Relaxed structures: Y2Rh3Si

One point defect at a time was put into Y2Rh3Si: Si vacancy; Y vacancy; B interstitial. The perfect cell has 24 atoms. Its lattice was held, and the atoms relaxed.

Y2Rh3Si (R-3m), relaxed in PBEsol:
{"group": "R-3m", "cell": {"a": 5.5, "c": 11.563}, "sites": [["Rh", "9d", 0, 0.5, 0.5], ["Si", "3a", 0, 0, 0], ["Y", "6c", 0, 0, 0.3713]]}

Y2Rh3Si (R-3m), relaxed in r2SCAN+D3(BJ):
{"group": "R-3m", "cell": {"a": 5.523, "c": 11.54}, "sites": [["Rh", "9d", 0, 0.5, 0.5], ["Si", "3a", 0, 0, 0], ["Y", "6c", 0, 0, 0.3708]]}

A neutral Si vacancy in Y2Rh3Si (R-3m), 24-atom cell, relaxed in r2SCAN:
{"group": "R-3m", "cell": {"a": 11.107, "c": 11.596}, "sites": [["Rh", "18g", 0, 0.2516, 0.5], ["Rh", "18h", 0.0816, 0.1632, 0.1745], ["Si", "9e", 0, 0.5, 0], ["Y", "6c", 0, 0, 0.3737], ["Y", "18h", 0.0031, 0.5016, 0.6315]]}

A neutral Si vacancy in Y2Rh3Si (R-3m), 24-atom cell, relaxed in PBEsol:
{"group": "R-3m", "cell": {"a": 10.999, "c": 11.563}, "sites": [["Rh", "18g", 0, 0.2516, 0.5], ["Rh", "18h", 0.0815, 0.1629, 0.1737], ["Si", "9e", 0, 0.5, 0], ["Y", "6c", 0, 0, 0.3744], ["Y", "18h", 0.0033, 0.5016, 0.6304]]}

A neutral Si vacancy in Y2Rh3Si (R-3m), 24-atom cell, relaxed in r2SCAN+D3(BJ):
{"group": "R-3m", "cell": {"a": 11.047, "c": 11.54}, "sites": [["Rh", "18g", 0, 0.2515, 0.5], ["Rh", "18h", 0.0815, 0.1631, 0.1735], ["Si", "9e", 0, 0.5, 0], ["Y", "6c", 0, 0, 0.3737], ["Y", "18h", 0.0035, 0.5018, 0.6311]]}

A neutral Y vacancy in Y2Rh3Si (R-3m), 24-atom cell, relaxed in r2SCAN:
{"group": "R3m", "cell": {"a": 11.107, "c": 11.596}, "sites": [["Rh", "9b", 0.0803, 0.1605, 0.171], ["Rh", "9b", 0.1661, 0.0831, 0.8404], ["Rh", "18c", 0.0773, 0.408, 0.1603], ["Si", "3a", 0, 0, 0.9997], ["Si", "9b", 0.0082, 0.5041, 0.9976], ["Y", "3a", 0, 0, 0.4227], ["Y", "9b", 0, 0.5, 0.6274], ["Y", "9b", 0.0427, 0.5213, 0.3594]]}

A neutral Y vacancy in Y2Rh3Si (R-3m), 24-atom cell, relaxed in PBEsol:
{"group": "R3m", "cell": {"a": 10.999, "c": 11.563}, "sites": [["Rh", "9b", 0.0806, 0.1612, 0.1707], ["Rh", "9b", 0.1655, 0.0828, 0.8382], ["Rh", "18c", 0.0774, 0.4084, 0.1608], ["Si", "3a", 0, 0, 0.0001], ["Si", "9b", 0.0058, 0.5029, 0.9978], ["Y", "3a", 0, 0, 0.4236], ["Y", "9b", 0.0363, 0.5182, 0.3609], ["Y", "9b", 0.1669, 0.3338, 0.9599]]}

A neutral Y vacancy in Y2Rh3Si (R-3m), 24-atom cell, relaxed in r2SCAN+D3(BJ):
{"group": "R3m", "cell": {"a": 11.047, "c": 11.54}, "sites": [["Rh", "9b", 0.0803, 0.1607, 0.1708], ["Rh", "9b", 0.1656, 0.0828, 0.8389], ["Rh", "18c", 0.0775, 0.4083, 0.1606], ["Si", "3a", 0, 0, 0.9997], ["Si", "9b", 0.0069, 0.5034, 0.9976], ["Y", "3a", 0, 0, 0.4246], ["Y", "9b", 0.039, 0.5195, 0.36], ["Y", "9b", 0.1667, 0.3335, 0.9605]]}

A neutral B interstitial in Y2Rh3Si (R-3m), 24-atom cell, relaxed in r2SCAN:
25
Lattice="-5.5533 3.2062 -3.8653 5.5533 3.2062 -3.8653 0 -6.4124 -3.8653" pbc="T T T"
Rh -0.016 -1.562 -9.654
Rh 1.288 0.79 -9.643
Y -2.915 -1.637 -8.156
Y 2.714 -1.552 -8.172
Y -0.027 3.196 -8.172
Si -0.033 -3.094 -7.698
Si -2.736 1.588 -7.698
Si 2.389 1.426 -7.613
Y -0.17 -0.052 -7.178
Rh -1.482 -2.419 -5.819
Rh 1.389 -2.363 -5.789
Rh 4.152 -2.369 -5.788
Rh -2.876 -0.005 -5.819
Rh -1.392 2.454 -5.789
Rh -0.01 -4.739 -5.742
Rh 2.833 0.02 -5.744
Rh -4.149 2.431 -5.742
Rh 1.394 2.513 -5.744
B -1.547 -0.847 -4.476
Y 0.507 0.339 -4.19
Y -0.076 -3.01 -3.468
Y -2.685 1.509 -3.468
Y 2.993 1.774 -3.36
Rh -1.381 -0.751 -2.144
Si -0.058 0.013 -0.07

A neutral B interstitial in Y2Rh3Si (R-3m), 24-atom cell, relaxed in PBEsol:
25
Lattice="-5.4996 3.1752 -3.8544 5.4996 3.1752 -3.8544 0 -6.3504 -3.8544" pbc="T T T"
Rh -0.016 -1.547 -9.628
Rh 1.282 0.786 -9.637
Y 2.695 -1.544 -8.159
Y -0.029 3.175 -8.159
Y -2.876 -1.615 -8.142
Si -0.03 -3.067 -7.675
Si -2.711 1.576 -7.675
Si 2.344 1.399 -7.599
Y -0.168 -0.051 -7.159
Rh -1.459 -2.388 -5.789
Rh 1.375 -2.337 -5.769
Rh 4.112 -2.347 -5.774
Rh -2.837 -0.001 -5.789
Rh -1.376 2.428 -5.769
Rh -0.008 -4.695 -5.735
Rh 2.81 0.02 -5.728
Rh -4.11 2.409 -5.735
Rh 1.383 2.492 -5.728
B -1.534 -0.839 -4.42
Y 0.498 0.334 -4.205
Y -0.069 -2.996 -3.446
Y -2.669 1.508 -3.446
Y 2.948 1.748 -3.336
Rh -1.37 -0.745 -2.149
Si -0.06 0.011 -0.069

A neutral B interstitial in Y2Rh3Si (R-3m), 24-atom cell, relaxed in r2SCAN+D3(BJ):
25
Lattice="-5.5235 3.189 -3.8468 5.5235 3.189 -3.8468 0 -6.378 -3.8468" pbc="T T T"
Rh -0.017 -1.555 -9.608
Rh 1.281 0.786 -9.605
Y -2.892 -1.623 -8.123
Y 2.702 -1.548 -8.138
Y -0.03 3.183 -8.138
Si -0.034 -3.077 -7.662
Si -2.722 1.578 -7.662
Si 2.376 1.418 -7.585
Y -0.165 -0.049 -7.138
Rh -1.476 -2.408 -5.789
Rh 4.129 -2.357 -5.762
Rh 1.378 -2.346 -5.759
Rh -2.863 -0.005 -5.789
Rh -1.383 2.436 -5.759
Rh -0.008 -4.713 -5.714
Rh 2.819 0.021 -5.72
Rh -4.126 2.419 -5.714
Rh 1.388 2.5 -5.72
B -1.533 -0.839 -4.446
Y 0.507 0.339 -4.173
Y -0.073 -3.001 -3.446
Y -2.676 1.506 -3.446
Y 2.969 1.76 -3.338
Rh -1.374 -0.747 -2.129
Si -0.062 0.011 -0.069
